Relaxed structures: Mg2Rh3Ge2

Films of Mg2Rh3Ge2 with (10-11) faces were cut to different thicknesses. Each has the bulk's composition, and bare surfaces. Indices refer to the conventional cell of the ordered crystal (R-3m). The in-plane lattice was held at the bulk's, and all atoms relaxed.

Mg2Rh3Ge2 (R-3m), relaxed in PBEsol:
{"group": "R-3m", "cell": {"a": 4.246, "c": 20.918}, "sites": [["Ge", "6c", 0, 0, 0.3884], ["Mg", "6c", 0, 0, 0.1299], ["Rh", "3a", 0, 0, 0], ["Rh", "6c", 0, 0, 0.2654]]}

The (10-11) surface of Mg2Rh3Ge2 (R-3m), 3.6 Å film, relaxed in r2SCAN:
7
Lattice="7.4062 -0.0034 0 -1.2241 4.0819 0 0 0 15.8137" pbc="T T F"
Ge 5.461 3.862 6.569
Mg 3.772 1.131 6.899
Rh 1.331 0.399 7.691
Rh 6.183 1.854 7.907
Rh 3.629 3.313 8.123
Mg 1.188 2.581 8.914
Ge 5.681 3.928 9.245

The (10-11) surface of Mg2Rh3Ge2 (R-3m), 3.6 Å film, relaxed in PBEsol:
7
Lattice="7.3913 0 0 -1.2197 4.0673 0 0 0 15.8137" pbc="T T F"
Ge 5.464 3.855 6.561
Mg 3.742 1.122 6.866
Rh 1.316 0.395 7.711
Rh 6.172 1.851 7.907
Rh 3.635 3.307 8.102
Mg 1.21 2.579 8.948
Ge 5.659 3.914 9.253

The (10-11) surface of Mg2Rh3Ge2 (R-3m), 7.2 Å film, relaxed in r2SCAN:
14
Lattice="7.4062 -0.0034 0 -1.2241 4.0819 0 0 0 19.4355" pbc="T T F"
Ge 5.123 3.761 6.673
Rh 1.177 0.353 7.119
Mg 3.784 1.135 7.303
Rh 6.248 1.874 7.811
Mg 1.43 2.653 8.316
Rh 4.076 3.447 8.908
Ge 0.403 0.121 9.37
Ge 4.558 1.367 10.066
Rh -0.339 2.123 10.528
Mg 2.307 2.916 11.119
Rh 4.896 3.693 11.625
Mg 1.177 0.353 12.133
Rh 3.784 1.135 12.317
Ge 6.021 1.805 12.762

The (10-11) surface of Mg2Rh3Ge2 (R-3m), 7.2 Å film, relaxed in PBEsol:
14
Lattice="7.3913 0 0 -1.2197 4.0673 0 0 0 19.4355" pbc="T T F"
Ge 5.112 3.75 6.669
Rh 1.158 0.347 7.146
Mg 3.762 1.128 7.287
Rh 6.233 1.869 7.843
Mg 1.429 2.645 8.333
Rh 4.057 3.433 8.888
Ge 0.366 0.11 9.389
Ge 4.586 1.375 10.046
Rh -0.325 2.119 10.548
Mg 2.303 2.907 11.102
Rh 4.89 3.683 11.592
Mg 1.19 0.357 12.149
Rh 3.794 1.138 12.29
Ge 6.011 1.803 12.767

The (10-11) surface of Mg2Rh3Ge2 (R-3m), 10.9 Å film, relaxed in r2SCAN:
21
Lattice="7.4062 -0.0034 0 -1.2241 4.0819 0 0 0 23.0573" pbc="T T F"
Ge 5.092 3.751 6.69
Rh 1.157 0.347 7.098
Mg 3.753 1.125 7.364
Rh 6.226 1.867 7.859
Mg 1.397 2.643 8.319
Rh 4.039 3.436 8.888
Ge 0.399 0.12 9.345
Ge 4.681 1.404 10.099
Rh -0.293 2.137 10.56
Mg 2.393 2.942 11.043
Rh 4.96 3.712 11.529
Mg 1.345 0.403 12.015
Rh 4.031 1.209 12.497
Ge 6.463 1.938 12.958
Ge 3.339 3.226 13.712
Rh 5.881 3.988 14.17
Mg 2.341 0.702 14.738
Rh 4.919 1.475 15.198
Mg -0.015 2.22 15.693
Rh 2.581 2.998 15.959
Ge 4.828 3.672 16.367

The (10-11) surface of Mg2Rh3Ge2 (R-3m), 10.9 Å film, relaxed in PBEsol:
21
Lattice="7.3913 0 0 -1.2197 4.0673 0 0 0 23.0573" pbc="T T F"
Ge 5.079 3.74 6.692
Rh 1.141 0.342 7.118
Mg 3.735 1.12 7.361
Rh 6.216 1.864 7.884
Mg 1.398 2.636 8.337
Rh 4.03 3.425 8.892
Ge 0.361 0.108 9.355
Ge 4.681 1.404 10.1
Rh -0.294 2.128 10.573
Mg 2.378 2.93 11.042
Rh 4.952 3.701 11.529
Mg 1.354 0.406 12.015
Rh 4.026 1.207 12.484
Ge 6.442 1.932 12.957
Ge 3.371 3.227 13.702
Rh 5.874 3.978 14.165
Mg 2.334 0.7 14.72
Rh 4.907 1.472 15.173
Mg -0.003 2.216 15.696
Rh 2.591 2.993 15.94
Ge 4.825 3.663 16.365
